Computed properties of PdCoSe2 (R-3m)

The starting structure is that of PdCoO2 (R-3m), with O replaced by Se.

How was it computed?
VASP relaxed the cell in PBE, with PBE PAW potentials (Co, Se, Pd), a 450 eV cutoff, Gaussian smearing of 0.1 eV. A copy was also relaxed with the machine-learned potential PET-OMat-S.

Computing times, on virtual CPUs of a shared server
Method | k-points | One run
PBE (VASP) | 12×12×12 | 2.3 min on 1 CPU
PET-OMat-S | n/a | under 1 s on 1 CPU
One run is the wall time to compute the 4-atom cell from scratch, at fixed geometry with those k-points, plus any analysis of its bands, orbitals and charges, which differs between methods.

A machine-learned potential finds that this structure, once disturbed, distorts and gains at least 14 meV per atom. The density of states is a broadened average over interpolated bands, and can be 20% or more from the value at the Fermi level itself. The properties listed below are for a state with no moment on Co. The Fermi velocity is from interpolated bands, which at times puts it 10 to 20% too low.

Where are the atoms?
The crystal is trigonal (R-3m). Its primitive cell in extended XYZ format, in Å:
4
Lattice="-3.3898 0 0 -1.6949 -2.9357 0 1.6949 0.9786 7.4745" pbc="T T T"
Co -1.695 -0.979 3.737
Se -3.39 -1.957 5.057
Se 0 0 2.417
Pd 0 0 0

What does the calculation predict?
Property | PBE | PET-OMat-S
Formation energy (eV/atom) | −0.158 | −0.172
Volume per atom (Å³) | 18.60 | 18.59
Bulk modulus (GPa) | n/a | 85
Density of states at E_F (states/eV per atom) | 0.89 | n/a
Mean Fermi velocity (10⁵ m/s) | 2.4 | n/a

It has no band gap in PBE, and the states at the Fermi level are mainly Co d and Pd d.

What is known of its stability?
At 0 K, PET-OMat-S finds it unstable, with imaginary vibration in a supercell of 64 atoms (down to 64i cm⁻¹).